Relaxed structures: SrAgVO4

One point defect at a time was put into SrAgVO4: Sr vacancy; V-on-Sr antisite; Ag vacancy. The perfect cell has 28 atoms. Its lattice was held, and the atoms relaxed.

A neutral Sr vacancy in SrAgVO4 (P21/m), 28-atom cell, spin-polarized, relaxed in PBEsol:
27
Lattice="-3.2159 0 -6.1149 5.6745 6.155 -0.0159 5.6745 -6.155 -0.0159" pbc="T T T"
Sr 4.082 1.539 -6.034
O 2.06 -2.574 -4.677
O 7.735 -0.504 -4.693
O 2.602 0.041 -4.723
O 2.602 3.037 -4.723
O 4.728 -1.718 -4.627
O -0.946 -1.359 -4.611
Ag 2.007 -4.616 -4.433
V 3.184 -1.439 -4.044
O 5.403 1.539 -3.978
V 3.184 4.517 -4.044
O -0.083 1.539 -3.64
Ag 1.835 1.539 -2.926
O 3.044 -4.616 -2.397
O 3.01 -1.401 -2.304
V 5.186 1.539 -2.294
O 3.01 4.479 -2.304
V 4.71 -4.616 -2.168
Ag 6.709 -2.153 -1.932
Ag 1.035 -0.925 -1.917
O 3.533 1.539 -1.775
O 5.903 0.171 -1.525
O 5.903 2.907 -1.525
O 5.045 -6.071 -1.255
O 5.045 -3.161 -1.255
Sr 4.075 -0.999 -0.132
Sr 4.075 4.077 -0.132

A neutral V-on-Sr antisite in SrAgVO4 (P21/m), 28-atom cell, spin-polarized, relaxed in PBEsol:
28
Lattice="-3.2159 0 -6.1149 5.6745 6.155 -0.0159 5.6745 -6.155 -0.0159" pbc="T T T"
Sr 3.855 1.539 -5.762
V 3.936 -4.616 -5.506
O 3.136 -2.943 -5.233
O -2.538 -0.135 -5.217
O 2.364 -0.369 -4.787
O 2.364 3.446 -4.787
O 5.058 -0.899 -4.66
O 5.058 3.976 -4.66
V 3.505 -1.497 -4.231
V 3.505 4.575 -4.231
O 4.644 -4.616 -3.855
Ag 7.375 1.539 -3.58
Ag 1.601 1.539 -3.424
O 3.839 1.539 -3.245
Ag 0.919 -2.115 -2.788
Ag 6.593 -0.963 -2.804
O 3.209 -1.803 -2.579
O 3.209 4.88 -2.579
V 4.886 -4.616 -2.109
O 5.846 -3.234 -1.838
O 0.171 0.157 -1.822
V 4.29 1.539 -1.624
O 5.283 0.188 -1.293
O 5.283 2.89 -1.293
O 9.285 1.539 -0.937
O 2.875 1.539 -0.517
Sr 9.994 -1.154 -0.354
Sr 4.319 -1.923 -0.338

A neutral Ag vacancy in SrAgVO4 (P21/m), 28-atom cell, spin-polarized, relaxed in PBEsol:
27
Lattice="-3.2159 0 -6.1149 5.6745 6.155 -0.0159 5.6745 -6.155 -0.0159" pbc="T T T"
Sr 3.828 1.539 -6.038
Sr 3.827 -4.616 -5.817
O 2.578 -2.789 -4.775
O 8.253 -0.289 -4.791
O 2.491 -0.147 -4.755
O 2.491 3.225 -4.755
O -0.651 -1.615 -4.492
O 5.023 -1.462 -4.508
V 3.348 -1.473 -4.043
V 3.348 4.55 -4.043
O 4.726 1.539 -3.782
O 5.011 -4.616 -3.734
Ag 1.697 1.539 -3.304
Ag 0.822 -1.623 -2.882
Ag 6.497 -1.454 -2.898
O 3.001 -1.537 -2.358
O 8.676 -1.541 -2.374
V 4.713 1.539 -2.125
V 4.862 -4.616 -2.034
O 5.588 0.164 -1.503
O 5.588 2.913 -1.503
O 5.732 -3.236 -1.44
O 0.057 0.158 -1.424
O 3.122 1.539 -1.447
O 9.013 1.539 -1.313
Sr 4.297 -1.57 -0.261
Sr 4.297 4.648 -0.261
